Relaxed structures: Cs4AuHCl2

In Cs4AuHCl2, every Cs atom was replaced by Na, K or Rb. Each began in the structure of Cs4AuHCl2, and the atoms and the lattice relaxed within its symmetry.

Cs4AuHCl2 (P2/m), relaxed in PBEsol+D3 (GPAW):
{"group": "P2/m", "cell": {"a": 8.368, "b": 4.798, "c": 8.375, "beta": 109.19}, "sites": [["Au", "1a", 0, 0, 0], ["Cl", "1f", 0, 0.5, 0.5], ["Cl", "1g", 0.5, 0, 0.5], ["Cs", "2m", 0.2661, 0, 0.7612], ["Cs", "2n", 0.264, 0.5, 0.2474], ["H", "1e", 0.5, 0.5, 0]]}

Cs4AuHCl2 (P2/m), relaxed in r2SCAN+D3(BJ)-ATM (our DFT code):
{"group": "P2/m", "cell": {"a": 8.487, "b": 4.88, "c": 8.5, "beta": 109.27}, "sites": [["Au", "1a", 0, 0, 0], ["Cl", "1f", 0, 0.5, 0.5], ["Cl", "1g", 0.5, 0, 0.5], ["Cs", "2m", 0.2643, 0, 0.7577], ["Cs", "2n", 0.2638, 0.5, 0.2507], ["H", "1e", 0.5, 0.5, 0]]}

Na4AuHCl2 (P2/m), relaxed in PBEsol (our DFT code):
{"group": "P2/m", "cell": {"a": 6.874, "b": 3.889, "c": 6.896, "beta": 108.8}, "sites": [["Au", "1a", 0, 0, 0], ["Cl", "1e", 0.5, 0.5, 0], ["Cl", "1g", 0.5, 0, 0.5], ["H", "1f", 0, 0.5, 0.5], ["Na", "2m", 0.2426, 0, 0.7311], ["Na", "2n", 0.2546, 0.5, 0.2719]]}

Na4AuHCl2 (P2/m), relaxed in r2SCAN (our DFT code):
{"group": "P2/m", "cell": {"a": 6.889, "b": 3.909, "c": 6.901, "beta": 108.91}, "sites": [["Au", "1a", 0, 0, 0], ["Cl", "1e", 0.5, 0.5, 0], ["Cl", "1g", 0.5, 0, 0.5], ["H", "1f", 0, 0.5, 0.5], ["Na", "2m", 0.243, 0, 0.7317], ["Na", "2n", 0.2546, 0.5, 0.2714]]}

Na4AuHCl2 (P2/m), relaxed in PBEsol+D3 (GPAW):
{"group": "P2/m", "cell": {"a": 6.796, "b": 3.842, "c": 6.822, "beta": 108.83}, "sites": [["Au", "1a", 0, 0, 0], ["Cl", "1e", 0.5, 0.5, 0], ["Cl", "1g", 0.5, 0, 0.5], ["H", "1f", 0, 0.5, 0.5], ["Na", "2m", 0.2417, 0, 0.731], ["Na", "2n", 0.2539, 0.5, 0.271]]}

Na4AuHCl2 (P2/m), relaxed in r2SCAN+D3(BJ)-ATM (our DFT code):
{"group": "P2/m", "cell": {"a": 6.847, "b": 3.879, "c": 6.853, "beta": 108.87}, "sites": [["Au", "1a", 0, 0, 0], ["Cl", "1e", 0.5, 0.5, 0], ["Cl", "1g", 0.5, 0, 0.5], ["H", "1f", 0, 0.5, 0.5], ["Na", "2m", 0.2428, 0, 0.7314], ["Na", "2n", 0.2552, 0.5, 0.2711]]}

K4AuHCl2 (P2/m), relaxed in PBEsol (our DFT code):
{"group": "P2/m", "cell": {"a": 7.671, "b": 4.382, "c": 7.687, "beta": 109.09}, "sites": [["Au", "1a", 0, 0, 0], ["Cl", "1e", 0.5, 0.5, 0], ["Cl", "1g", 0.5, 0, 0.5], ["H", "1f", 0, 0.5, 0.5], ["K", "2m", 0.245, 0, 0.7352], ["K", "2n", 0.2555, 0.5, 0.2667]]}

K4AuHCl2 (P2/m), relaxed in r2SCAN (our DFT code):
{"group": "P2/m", "cell": {"a": 7.737, "b": 4.426, "c": 7.746, "beta": 109.14}, "sites": [["Au", "1a", 0, 0, 0], ["Cl", "1e", 0.5, 0.5, 0], ["Cl", "1g", 0.5, 0, 0.5], ["H", "1f", 0, 0.5, 0.5], ["K", "2m", 0.2449, 0, 0.7353], ["K", "2n", 0.2552, 0.5, 0.2663]]}

K4AuHCl2 (P2/m), relaxed in PBEsol+D3 (GPAW):
{"group": "P2/m", "cell": {"a": 7.611, "b": 4.333, "c": 7.634, "beta": 109.01}, "sites": [["Au", "1a", 0, 0, 0], ["Cl", "1e", 0.5, 0.5, 0], ["Cl", "1g", 0.5, 0, 0.5], ["H", "1f", 0, 0.5, 0.5], ["K", "2m", 0.2421, 0, 0.7333], ["K", "2n", 0.2531, 0.5, 0.2671]]}

K4AuHCl2 (P2/m), relaxed in r2SCAN+D3(BJ)-ATM (our DFT code):
{"group": "P2/m", "cell": {"a": 7.677, "b": 4.387, "c": 7.684, "beta": 109.1}, "sites": [["Au", "1a", 0, 0, 0], ["Cl", "1e", 0.5, 0.5, 0], ["Cl", "1g", 0.5, 0, 0.5], ["H", "1f", 0, 0.5, 0.5], ["K", "2m", 0.244, 0, 0.7345], ["K", "2n", 0.2545, 0.5, 0.2669]]}

Rb4AuHCl2 (P2/m), relaxed in PBEsol (our DFT code):
{"group": "P2/m", "cell": {"a": 8.019, "b": 4.597, "c": 8.027, "beta": 109.19}, "sites": [["Au", "1a", 0, 0, 0], ["Cl", "1e", 0.5, 0.5, 0], ["Cl", "1g", 0.5, 0, 0.5], ["H", "1f", 0, 0.5, 0.5], ["Rb", "2m", 0.2446, 0, 0.7363], ["Rb", "2n", 0.2539, 0.5, 0.2648]]}

Rb4AuHCl2 (P2/m), relaxed in r2SCAN (our DFT code):
{"group": "P2/m", "cell": {"a": 8.116, "b": 4.656, "c": 8.119, "beta": 109.24}, "sites": [["Au", "1a", 0, 0, 0], ["Cl", "1e", 0.5, 0.5, 0], ["Cl", "1g", 0.5, 0, 0.5], ["H", "1f", 0, 0.5, 0.5], ["Rb", "2m", 0.2448, 0, 0.7363], ["Rb", "2n", 0.254, 0.5, 0.2648]]}

Rb4AuHCl2 (P2/m), relaxed in PBEsol+D3 (GPAW):
{"group": "P2/m", "cell": {"a": 7.984, "b": 4.565, "c": 7.995, "beta": 109.12}, "sites": [["Au", "1a", 0, 0, 0], ["Cl", "1e", 0.5, 0.5, 0], ["Cl", "1g", 0.5, 0, 0.5], ["H", "1f", 0, 0.5, 0.5], ["Rb", "2m", 0.2414, 0, 0.7338], ["Rb", "2n", 0.2511, 0.5, 0.2661]]}

Rb4AuHCl2 (P2/m), relaxed in r2SCAN+D3(BJ)-ATM (our DFT code):
{"group": "P2/m", "cell": {"a": 8.055, "b": 4.618, "c": 8.056, "beta": 109.2}, "sites": [["Au", "1a", 0, 0, 0], ["Cl", "1e", 0.5, 0.5, 0], ["Cl", "1g", 0.5, 0, 0.5], ["H", "1f", 0, 0.5, 0.5], ["Rb", "2m", 0.2438, 0, 0.7354], ["Rb", "2n", 0.2533, 0.5, 0.2654]]}

Rb4AuHCl2 (P2/m), held on the lattice of Cs4AuHCl2, relaxed in HSE06 (our DFT code):
{"group": "P2/m", "cell": {"a": 8.633, "b": 4.967, "c": 8.636, "beta": 109.31}, "sites": [["Au", "1a", 0, 0, 0], ["Cl", "1e", 0.5, 0.5, 0], ["Cl", "1g", 0.5, 0, 0.5], ["H", "1f", 0, 0.5, 0.5], ["Rb", "2m", 0.2513, 0, 0.7407], ["Rb", "2n", 0.2596, 0.5, 0.2643]]}

Rb4AuHCl2 (P2/m), held on the lattice of Cs4AuHCl2, relaxed in PBEsol (our DFT code):
{"group": "P2/m", "cell": {"a": 8.4, "b": 4.827, "c": 8.412, "beta": 109.26}, "sites": [["Au", "1a", 0, 0, 0], ["Cl", "1f", 0, 0.5, 0.5], ["Cl", "1g", 0.5, 0, 0.5], ["H", "1e", 0.5, 0.5, 0], ["Rb", "2m", 0.2586, 0, 0.7498], ["Rb", "2n", 0.2624, 0.5, 0.2574]]}

Rb4AuHCl2 (P2/m), held on the lattice of Cs4AuHCl2, relaxed in r2SCAN (our DFT code):
{"group": "P2/m", "cell": {"a": 8.553, "b": 4.92, "c": 8.562, "beta": 109.3}, "sites": [["Au", "1a", 0, 0, 0], ["Cl", "1f", 0, 0.5, 0.5], ["Cl", "1g", 0.5, 0, 0.5], ["H", "1e", 0.5, 0.5, 0], ["Rb", "2m", 0.258, 0, 0.7491], ["Rb", "2n", 0.2618, 0.5, 0.2582]]}

Rb4AuHCl2 (P2/m), held on the lattice of Cs4AuHCl2, relaxed in r2SCAN+D3(BJ)-ATM (our DFT code):
{"group": "P2/m", "cell": {"a": 8.487, "b": 4.88, "c": 8.5, "beta": 109.27}, "sites": [["Au", "1a", 0, 0, 0], ["Cl", "1f", 0, 0.5, 0.5], ["Cl", "1g", 0.5, 0, 0.5], ["H", "1e", 0.5, 0.5, 0], ["Rb", "2m", 0.2582, 0, 0.7492], ["Rb", "2n", 0.2618, 0.5, 0.2582]]}
